Relaxed structures: CsSnBr3

In CsSnBr3, every Br atom was replaced by Cl or I. Each began in the structure of CsSnBr3, and the atoms and the lattice relaxed within its symmetry.

CsSnBr3 (Pm-3m), unstable to distortion according to a learned potential, relaxed in PBEsol+D3(BJ) (VASP):
{"group": "Pm-3m", "cell": {"a": 5.706}, "sites": [["Br", "3c", 0, 0.5, 0.5], ["Cs", "1a", 0, 0, 0], ["Sn", "1b", 0.5, 0.5, 0.5]]}

CsSnBr3 (Pm-3m), unstable to distortion according to a learned potential, relaxed in vdW-DF-cx (SIESTA):
{"group": "Pm-3m", "cell": {"a": 5.84}, "sites": [["Br", "3c", 0, 0.5, 0.5], ["Cs", "1a", 0, 0, 0], ["Sn", "1b", 0.5, 0.5, 0.5]]}

CsSnCl3 (Pm-3m), unstable to distortion according to a learned potential, relaxed in r2SCAN (VASP):
{"group": "Pm-3m", "cell": {"a": 5.573}, "sites": [["Cl", "3c", 0, 0.5, 0.5], ["Cs", "1a", 0, 0, 0], ["Sn", "1b", 0.5, 0.5, 0.5]]}

CsSnCl3 (Pm-3m), unstable to distortion according to a learned potential, relaxed in PBEsol+D3(BJ) (VASP):
{"group": "Pm-3m", "cell": {"a": 5.463}, "sites": [["Cl", "3c", 0, 0.5, 0.5], ["Cs", "1a", 0, 0, 0], ["Sn", "1b", 0.5, 0.5, 0.5]]}

CsSnCl3 (Pm-3m), unstable to distortion according to a learned potential, relaxed in vdW-DF-cx (SIESTA):
{"group": "Pm-3m", "cell": {"a": 5.582}, "sites": [["Cl", "3c", 0, 0.5, 0.5], ["Cs", "1a", 0, 0, 0], ["Sn", "1b", 0.5, 0.5, 0.5]]}

CsSnI3 (Pm-3m), unstable to distortion according to a learned potential, relaxed in PBEsol+D3(BJ) (VASP):
{"group": "Pm-3m", "cell": {"a": 6.052}, "sites": [["Cs", "1a", 0, 0, 0], ["I", "3c", 0, 0.5, 0.5], ["Sn", "1b", 0.5, 0.5, 0.5]]}

CsSnI3 (Pm-3m), unstable to distortion according to a learned potential, relaxed in vdW-DF-cx (SIESTA):
{"group": "Pm-3m", "cell": {"a": 6.219}, "sites": [["Cs", "1a", 0, 0, 0], ["I", "3c", 0, 0.5, 0.5], ["Sn", "1b", 0.5, 0.5, 0.5]]}

CsSnI3 (Pm-3m), held on the lattice of CsSnBr3, relaxed in r2SCAN (VASP):
{"group": "Pm-3m", "cell": {"a": 5.842}, "sites": [["Cs", "1a", 0, 0, 0], ["I", "3c", 0, 0.5, 0.5], ["Sn", "1b", 0.5, 0.5, 0.5]]}

CsSnI3 (Pm-3m), held on the lattice of CsSnBr3, relaxed in PBEsol (Quantum ESPRESSO):
{"group": "Pm-3m", "cell": {"a": 5.778}, "sites": [["Cs", "1a", 0, 0, 0], ["I", "3c", 0, 0.5, 0.5], ["Sn", "1b", 0.5, 0.5, 0.5]]}

CsSnI3 (Pm-3m), held on the lattice of CsSnBr3, relaxed in PBEsol+D3(BJ) (VASP):
{"group": "Pm-3m", "cell": {"a": 5.706}, "sites": [["Cs", "1a", 0, 0, 0], ["I", "3c", 0, 0.5, 0.5], ["Sn", "1b", 0.5, 0.5, 0.5]]}

CsSnI3 (Pm-3m), held on the lattice of CsSnBr3, relaxed in vdW-DF-cx (SIESTA):
{"group": "Pm-3m", "cell": {"a": 5.841}, "sites": [["Cs", "1a", 0, 0, 0], ["I", "3c", 0, 0.5, 0.5], ["Sn", "1b", 0.5, 0.5, 0.5]]}
